Tm2Ni3B6 (Cmmm)

The starting structure is Materials Project mp-1102968.

Method
VASP relaxed the atoms and the lattice in PBE, with PBE PAW potentials (B, Ni_pv, Tm_3), a 520 eV cutoff, Gaussian smearing of 0.1 eV and 5×5×8 k-points along the computed cell's own vectors. The spins are collinear and spin–orbit coupling is left out, so no moment has an orbital part. An atom's moment is the part within a sphere round it, so the atoms' moments needn't add up to the cell's.

Computing times, on virtual CPUs of a shared Intel Xeon server
Method | k-points | Work | Runs | Total CPU time
PBE (VASP) | 5×5×8 | 1 cell of 11 atoms, relaxed | 6 | 2.4 h
A total includes any relaxation, mostly from another method's geometry, and further runs for band edges, spin states, other properties or references, whose cells and meshes can differ.

The 4f electrons of Tm are frozen in the core, as in Tm³⁺, so no computed moment includes theirs. By Hund's rules the free ion has 7 μB, from spin and orbit together, and a crystal's field can lower that. The PBE formation energy is against the pure elements, each relaxed by the same method, and has no fitted corrections. In a test on known compounds, such values lay typically 0.05 eV per atom from measured enthalpies, and over 0.18 in one case of ten. It doesn't show whether the crystal is stable against other compounds.

Structure
The crystal is orthorhombic (Cmmm). Its 11-atom cell in fractional coordinates:
a, b, c = 5.757, 5.757, 3.442 Å; α, β, γ = 90°, 90°, 96.62°
B 0.3848 0.084 0.5
B 0.6152 0.916 0.5
B 0.084 0.3848 0.5
B 0.916 0.6152 0.5
B 0.3875 0.3875 0.5
B 0.6125 0.6125 0.5
Ni 0 0 0.5
Ni 0.2275 0.2275 0
Ni 0.7725 0.7725 0
Tm 0.2758 0.7242 0
Tm 0.7242 0.2758 0

Spin moments in μB, without the 4f electrons of Tm, in the same order of atoms:
PBE: 0.00 0.00 0.00 0.00 0.00 0.00 0.00 0.00 0.00 0.00 0.00

Results
Property | Method and value
Net spin moment of the 11-atom cell, without the 4f electrons of Tm | PBE gives 0.00 μB
Formation energy | PBE gives −0.594 eV/atom
Volume | PBE gives 10.30 Å³ per atom

In PBE the state given has no atom with a moment of 0.1 μB or more, and no gap or one of under 0.1 eV. Its spins started with sizes of 1.5 μB on Ni. The crystal was first relaxed from a start with parallel spins, and two other patterns of signs were then tried at that geometry. Both ended with much the same moments as the first. An order that wasn't tried may lie lower. The relaxation kept the symmetry of the atoms and their starting spins. Any distortions of under 0.02 Å were then averaged out.